Sr2TeCl2 (Ibam)

Sr2TeCl2 was derived from Sr2SI2 (Ibam; itself made from Ba2OI2 by substitution) by replacing I by Cl, then replacing S by Te.

PBE: plane-wave DFT (VASP), gave the structure
HSE06@PBE: hybrid DFT (GPAW), at the PBE geometry
PET-MAD-S 1.6+D3(BJ): machine-learned potential, relaxed for itself
GLLB-SC: DFT with a model potential (GPAW), at the PBE geometry

Computing times, on virtual CPUs of a shared server
Method | k-points | One run
PBE (VASP) | 4×4×4 | not given
GLLB-SC (GPAW) | 4×4×4 | 7.7 min on 2 CPUs
HSE06@PBE (GPAW) | 2×2×2 | 1.7 min on 4 CPUs
PET-MAD-S 1.6+D3(BJ) | n/a | under 1 s on 1 CPU
One run is the wall time to compute the 10-atom cell from scratch, at fixed geometry with those k-points, plus any analysis of its bands, orbitals and charges, which differs between methods.

A machine-learned potential finds that this structure, once disturbed, distorts and gains at least 44 meV per atom. Spin-orbit coupling is left out of the properties listed below, though the crystal holds Te.

The crystal is orthorhombic, Ibam (No. 72), with a = 8.031 Å, b = 10.658 Å, c = 9.505 Å. Its sites are Te 4b (0, 1/2, 1/4); Sr 8j (0.261, 0.0993, 0); Cl 8j (0.405, 0.3495, 0). Sr has 3 Cl at 2.91 to 2.98 and 2 Te at 3.23 Å.

Property | Method and value
Band gap (eV) | PBE gives 2.59, HSE06@PBE gives 3.36, GLLB-SC gives 5.72
Formation energy (eV/atom) | PBE gives −2.049, PET-MAD-S 1.6+D3(BJ) gives −2.381
Volume per atom (Å³) | PBE gives 40.68, PET-MAD-S 1.6+D3(BJ) gives 38.37
Harmonic-mean electron mass (m_e) | PBE gives 0.443, GLLB-SC gives 0.542

In PBE the gap is nearly direct; the valence edge is mainly Te p; the conduction edge is mainly Sr d, Sr s, Te s and Cl s.

At 0 K, PET-MAD-S 1.6+D3(BJ) finds it unstable, with imaginary vibration at the zone centre (down to 51i cm⁻¹).